Computed properties of HfZrCl6 (P312)

The starting structure is that of ZrCl3 (P-31m), with 1/2 of the Zr replaced by Hf in one ordered arrangement.

How was it computed?
We optimised the atoms and lattice with plane-wave PBE+D3(BJ) in VASP, keeping the symmetry.

Computing times, on virtual CPUs of a shared server
Method | k-points | One run
PBE+D3(BJ) (VASP) | 7×7×6 | 2.1 min on 1 CPU
r2SCAN+rVV10 (VASP) | 7×7×6 | 3.9 min on 2 CPUs
One run is the wall time to compute the 8-atom cell from scratch, at fixed geometry with those k-points, plus any analysis of its bands, orbitals and charges, which differs between methods.

A machine-learned potential finds that this structure, once disturbed, distorts and gains at least 22 meV per atom. The density of states is a broadened average over interpolated bands, and can be 20% or more from the value at the Fermi level itself.

Where are the atoms?
The crystal is trigonal (P312). Its primitive cell in extended XYZ format, in Å:
8
Lattice="6.0385 0 0 -3.0192 5.2295 0 0 0 6.0381" pbc="T T T"
Cl -1.018 1.786 1.499
Cl 0.964 5.218 4.539
Cl -0.964 5.218 1.499
Cl 1.982 3.455 1.499
Cl -1.982 3.455 4.539
Cl 1.018 1.786 4.539
Zr 0 0 0
Hf 3.019 1.743 0

What does the calculation predict?
Property | PBE+D3(BJ)
Formation energy (eV/atom) | −1.788
Volume per atom (Å³) | 23.83
Density of states at E_F (states/eV per atom) | 0.85

It has no band gap in PBE+D3(BJ), and the states at the Fermi level are mainly Zr d and Hf d. Local-orbital LDA in the program SIESTA disagrees on the volume per atom, giving 21.37 Å³.